Relaxed structures: Ga2S3

In Ga2S3, one S atom in 18 (site 3 of 3) was replaced by Cl or Br. All runs used one cell of 30 atoms, in which the atoms and the lattice relaxed.

Cl substituting for S (site 3 of 3) in Ga2S3 (Cc), 1 in 18, relaxed in PBE:
30
Lattice="-3.7009 -0.0185 6.115 7.8094 0.0506 6.1605 -5.6957 9.8951 -0.0163" pbc="T T T"
Ga -1.892 3.907 2.32
Ga -3.732 7.033 2.298
S -3.659 9.317 2.923
S 0.01 2.772 3.085
S -1.899 6.012 3.062
Ga -5.712 5.887 5.349
Ga 2.004 6.012 5.338
Ga -3.507 9.495 5.295
Ga -3.685 2.553 5.417
Ga 0.141 2.922 5.423
Ga 0.297 9.537 5.416
S 0.166 0.651 6.049
Cl -3.915 7.263 6.03
S 0.119 7.262 6.027
S -5.672 3.627 6.109
S -1.885 3.872 6.142
S -7.605 7.088 6.064
S -3.638 0.468 6.185
S 4.09 0.765 6.186
S 1.916 3.98 6.253
Ga 0.211 0.672 8.38
Ga 0.216 7.271 8.381
Ga 4.141 0.502 8.512
Ga -1.691 3.749 8.482
S -1.685 6.03 9.101
S 2.084 6.067 9.136
S 4.051 2.745 9.237
S -3.585 9.417 9.161
S 0.073 2.685 9.336
S 0.196 9.291 9.316

Br substituting for S (site 3 of 3) in Ga2S3 (Cc), 1 in 18, relaxed in PBE:
30
Lattice="-3.7062 -0.0211 6.1216 7.8329 0.0664 6.1746 -5.6941 9.9242 -0.0145" pbc="T T T"
Ga -1.9 3.915 2.321
Ga -3.728 7.055 2.292
S -3.643 9.345 2.901
S 0.011 2.796 3.091
S -1.914 6.014 3.078
Ga -5.74 5.871 5.333
Ga 2.015 6.04 5.347
Ga -3.48 9.584 5.273
Ga -3.688 2.555 5.428
Ga 0.142 2.948 5.428
Ga 0.321 9.593 5.435
S 0.178 0.678 6.049
S 0.144 7.312 6.039
S -5.684 3.622 6.117
S -7.614 7.086 6.062
Br -3.821 7.244 6.13
S -3.64 0.47 6.193
S 4.12 0.798 6.208
S -1.889 3.879 6.154
S 1.906 4.013 6.271
Ga 0.219 0.68 8.379
Ga 0.231 7.306 8.394
Ga 4.16 0.518 8.53
Ga -1.69 3.763 8.494
S -1.664 6.046 9.118
S 2.105 6.106 9.141
S -3.571 9.473 9.186
S 4.076 2.761 9.261
S 0.205 9.319 9.34
S 0.06 2.682 9.36
